Orthorhombic RuIrGe2 from first principles

This crystal was modelled from RuNiGe2 (Pmn21; itself made from NiGe by substitution) by replacing Ni by Ir.

We optimised the atoms and lattice with plane-wave PBEsol in VASP, keeping the symmetry. For comparison we relaxed it with the machine-learned potential SevenNet-l3i5.

Computing times, on virtual CPUs of a shared server
Method | k-points | One run
PBEsol (VASP) | 11×6×6 | 2.8 min on 2 CPUs
MS2 (VASP) | 11×6×6 | 6.5 min on 8 CPUs
SevenNet-l3i5 | n/a | 1 s on 1 CPU
One run is the wall time to compute the 8-atom cell from scratch, at fixed geometry with those k-points, plus any analysis of its bands, orbitals and charges, which differs between methods.

The density of states is a broadened average over interpolated bands, and can be 20% or more from the value at the Fermi level itself.

Method | Formation energy (eV/atom) | Volume per atom (Å³) | Bulk modulus (GPa) | Density of states at E_F (states/eV per atom)
PBEsol | −0.303 | 14.72 | n/a | 0.36
SevenNet-l3i5 | −0.311 | 15.38 | 182 | n/a

It has no band gap in PBEsol, and the states at the Fermi level are mainly Ru d and Ir d.

At 0 K, SevenNet-l3i5 finds no imaginary vibration in a supercell of 16 atoms.

{"space_group": "Pmn21 (No. 31)", "abc_angstrom": [3.062, 5.875, 6.546], "angles": [90, 90, 90], "sites": [["Ir", "2a", 0, 0.7568, 0.7975], ["Ge", "2a", 0, 0.9405, 0.4458], ["Ge", "2a", 0, 0.447, 0.0532], ["Ru", "2a", 0, 0.2557, 0.7035]]}